NaScC4 (C2/m)

This crystal was built from KScC4 (C2/m; itself made from CaC2 by substitution) by replacing K by Na.

Method
We optimised the atoms and lattice with plane-wave PBE, keeping the symmetry. We then ran the hybrid HSE03 on the result. For comparison we relaxed it with the machine-learned potential PET-MAD-S 1.6.

The HSE03 k-mesh misses a band edge, which was reached by a step of 0.22 eV along the PBE bands. The formation energy's elemental references include diamond-cubic C.

Properties
Band gap (eV): PBE gives 1.57, HSE03 gives 2.60
Formation energy (eV/atom): PBE gives 0.208, PET-MAD-S 1.6 gives 0.115
Volume per atom (Å³): PBE gives 14.21, PET-MAD-S 1.6 gives 14.21
Mean static permittivity: PBE gives 12.6
Bulk modulus (GPa): PBE gives 47
Harmonic-mean electron mass (m_e): PBE gives 0.821

In PBE the gap is indirect; the valence edge is mainly C p and C s; the conduction edge is mainly Sc d and C p.

Stability
At 0 K, PBE finds no imaginary vibration at the zone centre, though PET-MAD-S 1.6 finds almost no stiffness against one strain. In PBE it is unstable against its elements.

Structure
{"space_group": "C2/m (No. 12)", "abc_angstrom": [7.813, 3.584, 6.765], "angles": [90, 115.87, 90], "sites": [["C", "4i", 0.3008, 0, 0.6744], ["C", "4i", 0.1697, 0, 0.7356], ["Na", "2a", 0, 0, 0], ["Sc", "2d", 0, 0.5, 0.5]]}

Computing times, on virtual CPUs of a shared Intel Xeon (Granite Rapids) server
Method | k-points | One run
PBE | 8×8×4 | 46 s on 1 CPU
r2SCAN | 8×8×4 | 41 s on 1 CPU
HSE03 | 5×5×2 | 88 s on 1 CPU
PET-MAD-S 1.6 | n/a | under 1 s on 1 CPU
One run is the wall time to compute the 6-atom cell from scratch, at fixed geometry with those k-points, plus any analysis of its bands, orbitals and charges, which differs between methods.